Crystal record: BiSbO4 (I41/amd)

BiSbO4 was modelled from BiVO4 (I41/amd) by replacing V by Sb.

How was it computed?
Structure relaxed by r2SCAN in the program VASP. Also run on that structure: the hybrid HSE06 (VASP). Relaxed separately: PBEsol (VASP) and the machine-learned potential PET-MAD-S 1.6.

Computing times, on virtual CPUs of a shared Intel Xeon server
Method | k-points | One run
r2SCAN (VASP) | 5×5×5 | 4.1 min on 1 CPU
PBEsol (VASP) | 5×5×5 | 2 min on 1 CPU
LAK (VASP) | 5×5×5 | 2.7 min on 2 CPUs
MS0 (VASP) | 5×5×5 | 4.1 min on 1 CPU
DSH (VASP) | 3×3×3 | 5.7 min on 12 CPUs
HSE06 (VASP) | 3×3×3 | 5.7 min on 12 CPUs
PET-MAD-S 1.6 | n/a | under 1 s on 1 CPU
One run is the wall time to compute the 12-atom cell from scratch, at fixed geometry with those k-points, plus any analysis of its bands, orbitals and charges, which differs between methods. One run of DSH (VASP) leaves out the run for its permittivity. Semilocal runs correct the energies, forces and stresses of HSE06 (VASP) for a coarse k-mesh, and a single run's time leaves them out.

Spin-orbit coupling is left out of the properties listed below, though the crystal holds Bi and Sb. The HSE06 k-mesh is coarse, which can put its gap about 0.05 eV off.

Where are the atoms?
The crystal is tetragonal, I41/amd (No. 141, origin choice 1), with a = 7.438 Å, c = 6.879 Å. Its sites are O 16h (0.314, 0, 0.064); Sb 4b (0, 0, 1/2); Bi 4a (0, 0, 0). Bi has 8 O at 2.38 to 2.56 Å; Sb has 4 O at 1.89 Å.

What does the calculation predict?
Property | r2SCAN | HSE06 | PBEsol | PET-MAD-S 1.6
Band gap (eV) | 2.77 | 3.57 | 2.15 | n/a
Formation energy (eV/atom) | −1.318 | n/a | −1.253 | n/a
Volume per atom (Å³) | 15.86 | n/a | 15.82 | 15.87
Mean static permittivity | n/a | n/a | 28.4 | n/a
Bulk modulus (GPa) | 121 | n/a | 116 | 109
Harmonic-mean electron mass (m_e) | 0.833 | 1.107 | 0.890 | n/a

In r2SCAN the gap is indirect; the valence edge is mainly O p and Bi s; the conduction edge is mainly O p and Sb s. With 7×7×7 k-points in place of 5×5×5, r2SCAN gives a harmonic-mean electron mass of 1.193 m_e.

What is known of its stability?
At 0 K, PBEsol finds no imaginary vibration at the zone centre, though PET-MAD-S 1.6 finds it unstable, with imaginary vibration at the zone centre (down to 116i cm⁻¹).